Relaxed structures: CoPdSi

In CoPdSi, one Si atom in 9 (next to 6 Co and 3 Pd) was replaced by Al, Ge or As. All runs used one cell of 27 atoms, in which the atoms and the lattice relaxed.

CoPdSi (P-62m), spin-polarized, relaxed in PBEsol:
{"group": "P-62m", "cell": {"a": 5.951, "c": 3.589}, "sites": [["Co", "3f", 0, 0.7499, 0], ["Pd", "3g", 0, 0.406, 0.5], ["Si", "1b", 0, 0, 0.5], ["Si", "2c", "1/3", "2/3", 0]]}

Al substituting for Si (next to 6 Co and 3 Pd) in CoPdSi (P-62m), 1 in 9, spin-polarized, relaxed in PBEsol:
{"group": "R3m", "cell": {"a": 10.257, "c": 10.958}, "sites": [["Al", "3a", 0, 0, 0.8348], ["Co", "9b", 0.083, 0.166, 0.6614], ["Co", "9b", 0.0838, 0.1675, 0.0067], ["Co", "9b", 0.0838, 0.1677, 0.332], ["Pd", "9b", 0.1956, 0.3912, 0.8339], ["Pd", "9b", 0.1966, 0.3932, 0.4997], ["Pd", "9b", 0.1979, 0.3957, 0.1662], ["Si", "3a", 0, 0, 0.1696], ["Si", "3a", 0, 0, 0.4955], ["Si", "18c", 0.0001, 0.333, 0.6667]]}

Ge substituting for Si (next to 6 Co and 3 Pd) in CoPdSi (P-62m), 1 in 9, spin-polarized, relaxed in PBEsol:
{"group": "R3m", "cell": {"a": 10.317, "c": 10.833}, "sites": [["Co", "9b", 0.083, 0.166, 0.3327], ["Co", "9b", 0.0841, 0.1681, 0.6647], ["Co", "9b", 0.0844, 0.1689, 0.0028], ["Ge", "3a", 0, 0, 0.8341], ["Pd", "9b", 0.1953, 0.3907, 0.4993], ["Pd", "9b", 0.1976, 0.3952, 0.8338], ["Pd", "9b", 0.1981, 0.3961, 0.1667], ["Si", "3a", 0, 0, 0.1664], ["Si", "3a", 0, 0, 0.4996], ["Si", "18c", 0.0002, 0.3334, 0]]}

As substituting for Si (next to 6 Co and 3 Pd) in CoPdSi (P-62m), 1 in 9, spin-polarized, relaxed in PBEsol:
{"group": "R3m", "cell": {"a": 10.362, "c": 10.734}, "sites": [["As", "3a", 0, 0, 0.8336], ["Co", "9b", 0.0824, 0.1648, 0.3332], ["Co", "9b", 0.0846, 0.1691, 0.6679], ["Co", "9b", 0.0847, 0.1695, 0.9991], ["Pd", "9b", 0.1944, 0.3888, 0.499], ["Pd", "9b", 0.1982, 0.3964, 0.1674], ["Pd", "9b", 0.1989, 0.3979, 0.8335], ["Si", "3a", 0, 0, 0.1638], ["Si", "3a", 0, 0, 0.5026], ["Si", "18c", 0.0008, 0.3335, 0]]}
